Relaxed structures: C6F6

In C6F6, every F atom was replaced by Cl or Br. Each began in the structure of C6F6, and the atoms and the lattice relaxed within its symmetry.

C6F6 (P21/c), relaxed in r2SCAN+D3(BJ)-ATM:
{"group": "P2_1/c", "cell": {"a": 5.939, "b": 4.653, "c": 10.507, "beta": 98.23}, "sites": [["C", "4e", 0.0799, 0.1683, 0.1056], ["C", "4e", 0.1392, 0.7082, 0.4579], ["C", "4e", 0.2191, 0.5408, 0.5641], ["F", "4e", 0.1567, 0.1674, 0.7061], ["F", "4e", 0.2727, 0.5937, 0.9163], ["F", "4e", 0.4284, 0.5802, 0.6253]]}

C6Cl6 (P21/c), relaxed in r2SCAN+D3(BJ):
{"group": "P2_1/c", "cell": {"a": 6.895, "b": 5.441, "c": 12.018, "beta": 98.04}, "sites": [["C", "4e", 0.0648, 0.1522, 0.0913], ["C", "4e", 0.121, 0.688, 0.4701], ["C", "4e", 0.1855, 0.5365, 0.5619], ["Cl", "4e", 0.145, 0.1553, 0.7006], ["Cl", "4e", 0.269, 0.5836, 0.9325], ["Cl", "4e", 0.4099, 0.5845, 0.6391]]}

C6Cl6 (P21/c), relaxed in rVV10:
{"group": "P2_1/c", "cell": {"a": 6.846, "b": 5.416, "c": 11.899, "beta": 97.58}, "sites": [["C", "4e", 0.0658, 0.1545, 0.092], ["C", "4e", 0.1223, 0.69, 0.4692], ["C", "4e", 0.1879, 0.5364, 0.5619], ["Cl", "4e", 0.1478, 0.1485, 0.7025], ["Cl", "4e", 0.273, 0.5785, 0.9301], ["Cl", "4e", 0.4155, 0.5857, 0.64]]}

C6Cl6 (P21/c), relaxed in r2SCAN+D3(BJ)-ATM:
{"group": "P2_1/c", "cell": {"a": 6.914, "b": 5.458, "c": 12.085, "beta": 98.16}, "sites": [["C", "4e", 0.0645, 0.1514, 0.091], ["C", "4e", 0.1206, 0.6875, 0.4704], ["C", "4e", 0.1849, 0.5368, 0.5619], ["Cl", "4e", 0.1443, 0.1575, 0.7001], ["Cl", "4e", 0.2682, 0.5846, 0.9333], ["Cl", "4e", 0.4087, 0.5849, 0.639]]}

C6Br6 (P21/c), relaxed in r2SCAN+D3(BJ):
{"group": "P2_1/c", "cell": {"a": 6.578, "b": 6.223, "c": 12.751, "beta": 91.84}, "sites": [["Br", "4e", 0.1438, 0.1975, 0.6996], ["Br", "4e", 0.2721, 0.5834, 0.9347], ["Br", "4e", 0.4114, 0.6252, 0.6394], ["C", "4e", 0.0614, 0.1268, 0.0859], ["C", "4e", 0.1158, 0.6786, 0.4725], ["C", "4e", 0.177, 0.5521, 0.5586]]}

C6Br6 (P21/c), relaxed in rVV10:
{"group": "P2_1/c", "cell": {"a": 6.624, "b": 6.113, "c": 12.597, "beta": 92.17}, "sites": [["Br", "4e", 0.1483, 0.1824, 0.7014], ["Br", "4e", 0.2762, 0.5761, 0.9318], ["Br", "4e", 0.4182, 0.6224, 0.6409], ["C", "4e", 0.0629, 0.1314, 0.0866], ["C", "4e", 0.1168, 0.681, 0.4715], ["C", "4e", 0.1795, 0.55, 0.5585]]}

C6Br6 (P21/c), relaxed in r2SCAN+D3(BJ)-ATM:
{"group": "P2_1/c", "cell": {"a": 6.566, "b": 6.266, "c": 12.813, "beta": 91.71}, "sites": [["Br", "4e", 0.1436, 0.2011, 0.6991], ["Br", "4e", 0.2713, 0.5849, 0.9351], ["Br", "4e", 0.4105, 0.6268, 0.6391], ["C", "4e", 0.0613, 0.1254, 0.0857], ["C", "4e", 0.1154, 0.678, 0.4727], ["C", "4e", 0.1765, 0.5529, 0.5585]]}
